Orthorhombic Ba2Fe4P3Sb from first principles

The starting structure is that of Ba2Fe4P3As (Amm2), with As replaced by Sb.

Method
VASP relaxed the atoms and the lattice in PBE, with PBE PAW potentials (P, Fe_pv, Sb, Ba_sv_GW), a 520 eV cutoff, Gaussian smearing of 0.1 eV and 5×5×5 k-points along the computed cell's own vectors. The spins are collinear and spin–orbit coupling is left out, so no moment has an orbital part. An atom's moment is the part within a sphere round it, so the atoms' moments needn't add up to the cell's.

Computing times, on virtual CPUs of a shared Intel Xeon server
Method | k-points | Work | Runs | Total CPU time
PBE (VASP) | 5×5×5 | 1 cell of 10 atoms, relaxed | 8 | 4.8 h
A total includes any relaxation, mostly from another method's geometry, and further runs for band edges, spin states, other properties or references, whose cells and meshes can differ.

The PBE formation energy is against the pure elements, each relaxed by the same method, and has no fitted corrections. In a test on known compounds, such values lay typically 0.05 eV per atom from measured enthalpies, and over 0.18 in one case of ten. It doesn't show whether the crystal is stable against other compounds.

Structure
The crystal is orthorhombic, Amm2 (No. 38), with a = 5.549 Å, b = 5.535 Å, c = 12.649 Å. These and the sites are of the conventional cell, and the computed one has 10 atoms.

Element | Site | Position | Spin moment in PBE (μB)
P | 2a | 0, 0, 0.6661 | 0.00
P | 2a | 0, 0, 0.3379 | 0.00
P | 2b | 1/2, 0, 0.8353 | 0.00
Fe | 8f | 0.2400, 0.2595, 0.2564 | 0.00
Sb | 2b | 1/2, 0, 0.1443 | 0.00
Ba | 2b | 1/2, 0, 0.4857 | 0.00
Ba | 2a | 0, 0, 0.9910 | 0.00

Results
Property | Method and value
Net spin moment of the 10-atom cell | PBE gives 0.00 μB
Formation energy | PBE gives −0.658 eV/atom
Volume | PBE gives 19.42 Å³ per atom

In PBE the state given has no atom with a moment of 0.1 μB or more, and no gap or one of under 0.1 eV. Its spins started with sizes of 3 μB on Fe. The crystal was first relaxed from a start with parallel spins, and two other patterns of signs were then tried at that geometry. Both ended with much the same moments as the first. An order that wasn't tried may lie lower. The relaxation kept the symmetry of the atoms and their starting spins. Any distortions of under 0.02 Å were then averaged out.